Relaxed structures: Mo3S3Br

One point defect at a time was put into Mo3S3Br: Br vacancy; Br-on-Mo antisite. The perfect cell has 28 atoms. Its lattice was held, and the atoms relaxed.

Mo3S3Br (R-3), relaxed in r2SCAN:
{"group": "R-3", "cell": {"a": 9.611, "c": 10.449}, "sites": [["Br", "6c", 0, 0, 0.1901], ["Mo", "18f", 0.0127, 0.1687, 0.3943], ["S", "18f", 0.0272, 0.3893, 0.2576]]}

Mo3S3Br (R-3), relaxed in PBEsol:
{"group": "R-3", "cell": {"a": 9.438, "c": 10.376}, "sites": [["Br", "6c", 0, 0, 0.1913], ["Mo", "18f", 0.016, 0.1734, 0.3921], ["S", "18f", 0.0228, 0.3898, 0.256]]}

A neutral Br vacancy in Mo3S3Br (R-3), 28-atom cell, relaxed in r2SCAN:
{"group": "R3", "cell": {"a": 9.611, "c": 20.897}, "sites": [["Br", "3a", 0, 0, 0.4039], ["Br", "3a", 0, 0, 0.5955], ["Br", "3a", 0, 0, 0.9046], ["Mo", "9b", 0.013, 0.1678, 0.8024], ["Mo", "9b", 0.0131, 0.1674, 0.3018], ["Mo", "9b", 0.167, 0.1524, 0.6979], ["Mo", "9b", 0.1736, 0.1578, 0.1988], ["S", "9b", 0.0225, 0.3888, 0.3711], ["S", "9b", 0.0287, 0.3927, 0.8689], ["S", "9b", 0.0543, 0.6952, 0.463], ["S", "9b", 0.0554, 0.6969, 0.9628]]}

A neutral Br vacancy in Mo3S3Br (R-3), 28-atom cell, relaxed in PBEsol:
{"group": "R3", "cell": {"a": 9.438, "c": 20.753}, "sites": [["Br", "3a", 0, 0, 0.404], ["Br", "3a", 0, 0, 0.5959], ["Br", "3a", 0, 0, 0.904], ["Mo", "9b", 0.0157, 0.1724, 0.8034], ["Mo", "9b", 0.016, 0.1734, 0.3038], ["Mo", "9b", 0.174, 0.1562, 0.6961], ["Mo", "9b", 0.1743, 0.1564, 0.1975], ["S", "9b", 0.0206, 0.3903, 0.3716], ["S", "9b", 0.0231, 0.3912, 0.871], ["S", "9b", 0.0535, 0.6982, 0.4617], ["S", "9b", 0.0559, 0.7002, 0.9618]]}

A neutral Br-on-Mo antisite in Mo3S3Br (R-3), 28-atom cell, relaxed in r2SCAN:
28
Lattice="4.8057 -2.7746 6.9658 -4.8057 -2.7746 6.9658 0 -5.5492 -6.9658" pbc="T T T"
Br 0.213 -5.994 -5.286
Br -0.811 -4.571 -2.985
Mo -0.885 -6.954 -2.879
Mo 1.489 -5.597 -2.945
S 2.82 -5.731 -0.903
S -1.593 -7.811 -0.76
Mo 0.662 -6.801 -0.718
Mo -1.641 -5.38 -0.738
Mo 1.049 -4.089 -0.708
S -1.052 -3.011 -0.367
Br 0.01 -5.528 1.448
S 3.114 -5.001 2.569
S -1.187 -8.468 2.696
S -2.077 -3.046 2.839
S -2.952 -5.903 4.28
S 1.186 -2.509 4.259
S 1.421 -8.327 4.735
Br 0.165 -5.434 5.497
Mo -0.824 -6.821 7.545
S -2.694 -5.251 7.65
Mo -0.592 -4.095 7.622
Mo 1.599 -5.592 7.702
S 1.214 -8.07 7.797
S 1.664 -3.137 7.84
Mo -1.56 -5.407 9.721
Mo 0.612 -6.928 9.805
Mo 0.827 -4.248 9.86
Br -0.176 -5.672 11.944

A neutral Br-on-Mo antisite in Mo3S3Br (R-3), 28-atom cell, relaxed in PBEsol:
28
Lattice="4.719 -2.7245 6.9176 -4.719 -2.7245 6.9176 0 -5.449 -6.9176" pbc="T T T"
Br 0.174 -5.89 -5.225
Mo -0.901 -6.835 -2.869
Mo 1.492 -5.515 -2.94
Br -0.78 -4.464 -2.931
S 2.797 -5.669 -0.912
S -1.615 -7.669 -0.771
Mo 0.662 -6.747 -0.679
Mo -1.597 -5.251 -0.703
Mo 1.068 -4.023 -0.658
S -1.01 -2.882 -0.383
Br 0.02 -5.416 1.428
S -1.15 -8.278 2.648
S 3.028 -4.915 2.561
S -2.015 -3.038 2.774
S 1.151 -2.512 4.241
S -2.872 -5.786 4.265
S 1.383 -8.131 4.691
Br 0.128 -5.342 5.459
Mo -0.859 -6.713 7.465
Mo -0.597 -3.969 7.527
Mo 1.589 -5.51 7.604
S -2.665 -5.112 7.643
S 1.167 -7.959 7.745
S 1.662 -3.088 7.784
Mo 0.607 -6.84 9.746
Mo -1.562 -5.285 9.691
Mo 0.842 -4.162 9.798
Br -0.145 -5.571 11.848
